Relaxed structures: Hf2ZrTa3Mn6

In Hf2ZrTa3Mn6, every Mn atom was replaced by Ti, Cr or Fe. Each began in the structure of Hf2ZrTa3Mn6, and the atoms and the lattice relaxed within its symmetry.

Hf2ZrTa3Mn6 (Cmmm), spin-polarized, relaxed in PBEsol:
{"group": "Cmmm", "cell": {"a": 4.341, "b": 13.009, "c": 6.175}, "sites": [["Hf", "4i", 0, 0.3326, 0], ["Mn", "4l", 0, 0.5, 0.2618], ["Mn", "8n", 0, 0.1669, 0.2617], ["Ta", "2d", 0, 0, 0.5], ["Ta", "4j", 0, 0.3333, 0.5], ["Zr", "2a", 0, 0, 0]]}

Hf2ZrTa3Mn6 (Cmmm), spin-polarized, relaxed in r2SCAN+rVV10:
{"group": "Cmmm", "cell": {"a": 4.363, "b": 13.083, "c": 6.207}, "sites": [["Hf", "4i", 0, 0.3325, 0], ["Mn", "4l", 0, 0.5, 0.2626], ["Mn", "8n", 0, 0.167, 0.2623], ["Ta", "2d", 0, 0, 0.5], ["Ta", "4j", 0, 0.3333, 0.5], ["Zr", "2a", 0, 0, 0]]}

Hf2ZrTa3Ti6 (Cmmm), unstable to distortion according to a learned potential, relaxed in PBEsol:
{"group": "Cmmm", "cell": {"a": 4.815, "b": 14.441, "c": 6.278}, "sites": [["Hf", "4i", 0, 0.3313, 0], ["Ta", "2d", 0, 0, 0.5], ["Ta", "4j", 0, 0.334, 0.5], ["Ti", "4l", 0, 0.5, 0.2823], ["Ti", "8n", 0, 0.167, 0.2833], ["Zr", "2a", 0, 0, 0]]}

Hf2ZrTa3Ti6 (Cmmm), unstable to distortion according to a learned potential, relaxed in r2SCAN+rVV10:
{"group": "Cmmm", "cell": {"a": 4.856, "b": 14.559, "c": 6.324}, "sites": [["Hf", "4i", 0, 0.3312, 0], ["Ta", "2d", 0, 0, 0.5], ["Ta", "4j", 0, 0.3341, 0.5], ["Ti", "4l", 0, 0.5, 0.2837], ["Ti", "8n", 0, 0.1673, 0.2844], ["Zr", "2a", 0, 0, 0]]}

Hf2ZrTa3Cr6 (Cmmm), spin-polarized, relaxed in PBEsol:
{"group": "Cmmm", "cell": {"a": 4.4, "b": 13.223, "c": 6.279}, "sites": [["Cr", "4l", 0, 0.5, 0.2657], ["Cr", "8n", 0, 0.167, 0.2661], ["Hf", "4i", 0, 0.3324, 0], ["Ta", "2d", 0, 0, 0.5], ["Ta", "4j", 0, 0.3335, 0.5], ["Zr", "2a", 0, 0, 0]]}

Hf2ZrTa3Cr6 (Cmmm), spin-polarized, relaxed in r2SCAN+rVV10:
{"group": "Cmmm", "cell": {"a": 4.471, "b": 13.415, "c": 6.378}, "sites": [["Cr", "4l", 0, 0.5, 0.2691], ["Cr", "8n", 0, 0.167, 0.2685], ["Hf", "4i", 0, 0.3321, 0], ["Ta", "2d", 0, 0, 0.5], ["Ta", "4j", 0, 0.3336, 0.5], ["Zr", "2a", 0, 0, 0]]}

Hf2ZrTa3Fe6 (Cmmm), spin-polarized, relaxed in PBEsol:
{"group": "Cmmm", "cell": {"a": 4.324, "b": 12.97, "c": 6.175}, "sites": [["Fe", "4l", 0, 0.5, 0.2647], ["Fe", "8n", 0, 0.1673, 0.264], ["Hf", "4i", 0, 0.3328, 0], ["Ta", "2d", 0, 0, 0.5], ["Ta", "4j", 0, 0.3334, 0.5], ["Zr", "2a", 0, 0, 0]]}

Hf2ZrTa3Fe6 (Cmmm), spin-polarized, relaxed in r2SCAN+rVV10:
{"group": "Cmmm", "cell": {"a": 4.365, "b": 13.096, "c": 6.243}, "sites": [["Fe", "4l", 0, 0.5, 0.2655], ["Fe", "8n", 0, 0.1673, 0.2648], ["Hf", "4i", 0, 0.3326, 0], ["Ta", "2d", 0, 0, 0.5], ["Ta", "4j", 0, 0.3334, 0.5], ["Zr", "2a", 0, 0, 0]]}

Hf2ZrTa3Ti6 (Cmmm), held on the lattice of Hf2ZrTa3Mn6, relaxed in r2SCAN:
{"group": "Cmmm", "cell": {"a": 4.376, "b": 13.124, "c": 6.226}, "sites": [["Hf", "4i", 0, 0.3307, 0], ["Ta", "2d", 0, 0, 0.5], ["Ta", "4j", 0, 0.3344, 0.5], ["Ti", "4l", 0, 0.5, 0.2635], ["Ti", "8n", 0, 0.1657, 0.2683], ["Zr", "2a", 0, 0, 0]]}

Hf2ZrTa3Ti6 (Cmmm), held on the lattice of Hf2ZrTa3Mn6, relaxed in PBEsol:
{"group": "Cmmm", "cell": {"a": 4.341, "b": 13.009, "c": 6.175}, "sites": [["Hf", "4i", 0, 0.3311, 0], ["Ta", "2d", 0, 0, 0.5], ["Ta", "4j", 0, 0.334, 0.5], ["Ti", "4l", 0, 0.5, 0.2621], ["Ti", "8n", 0, 0.1658, 0.2656], ["Zr", "2a", 0, 0, 0]]}

Hf2ZrTa3Ti6 (Cmmm), held on the lattice of Hf2ZrTa3Mn6, relaxed in r2SCAN+rVV10:
{"group": "Cmmm", "cell": {"a": 4.362, "b": 13.082, "c": 6.208}, "sites": [["Hf", "4i", 0, 0.3307, 0], ["Ta", "2d", 0, 0, 0.5], ["Ta", "4j", 0, 0.3344, 0.5], ["Ti", "4l", 0, 0.5, 0.2629], ["Ti", "8n", 0, 0.1657, 0.2677], ["Zr", "2a", 0, 0, 0]]}
